Computed properties of Au6InBi5 (R32)

This crystal was derived from AuSn (P63/mmc) by replacing Sn by Bi, then replacing 16.7% of the Bi by In in an ordered pattern.

Structure relaxed by r2SCAN in our DFT code. Relaxed separately: PBEsol (our DFT code), the machine-learned potential PET-OMat-S and the hybrid HSEsol (our DFT code).

Computing times, on virtual CPUs of a shared AMD EPYC server
Method | k-points | One run
r2SCAN (our DFT code) | 5×5×5 | 1.8 min on 1 CPU
r2SCAN (VASP) | 5×5×5 | not given
PBEsol (our DFT code) | 5×5×5 | 90 s on 1 CPU
TM (VASP) | 5×5×5 | not given
r2SCAN+SOC (our DFT code) | 5×5×5 | 1.8 min on 4 CPUs
HSE06 (our DFT code) | 5×5×5 | 1.9 min on 8 CPUs
HSEsol (our DFT code) | 5×5×5 | 1.7 min on 8 CPUs
PET-OMat-S | n/a | under 1 s on 1 CPU
One run is the wall time to compute the 12-atom cell from scratch, at fixed geometry with those k-points, plus any analysis of its bands, orbitals and charges, which differs between methods.

HSEsol tends to make a metal's bands too wide and its moments too large, so a GGA is often nearer to measurement. HSEsol is HSE06's screened hybrid on PBEsol in place of PBE. The density of states is a broadened average over interpolated bands, and can be 20% or more from the value at the Fermi level itself.

The crystal is trigonal (R32). Its primitive cell in POSCAR format:
Au6InBi5
1.0
4.5624 0 5.585
-2.2812 3.9512 5.585
-2.2812 -3.9512 5.585
In Bi Au
1 5 6
Direct
0.0833 0.4167 0.75
0.4172 0.7505 0.0838
0.7495 0.0828 0.4162
0.5833 0.2477 0.919
0.9144 0.5856 0.25
0.2523 0.9167 0.581
0.0046 0.0099 0.9877
0.3211 0.3379 0.3433
0.6766 0.6544 0.6713
0.1621 0.1789 0.1567
0.4901 0.4954 0.5123
0.8456 0.8234 0.8287

Property | r2SCAN | PBEsol | PET-OMat-S | HSEsol
Formation energy (eV/atom) | −0.055 | −0.085 | −0.074 | n/a
Volume per atom (Å³) | 25.17 | 24.56 | 25.86 | 24.29
Bulk modulus (GPa) | n/a | n/a | 69 | n/a
Density of states within 0.4 eV of E_F (states/eV per atom) | 0.39 | 0.40 | n/a | 0.35

It has no band gap in r2SCAN. It has none in HSE06 or HSEsol either.

At 0 K, PBEsol finds no imaginary vibration at the zone centre.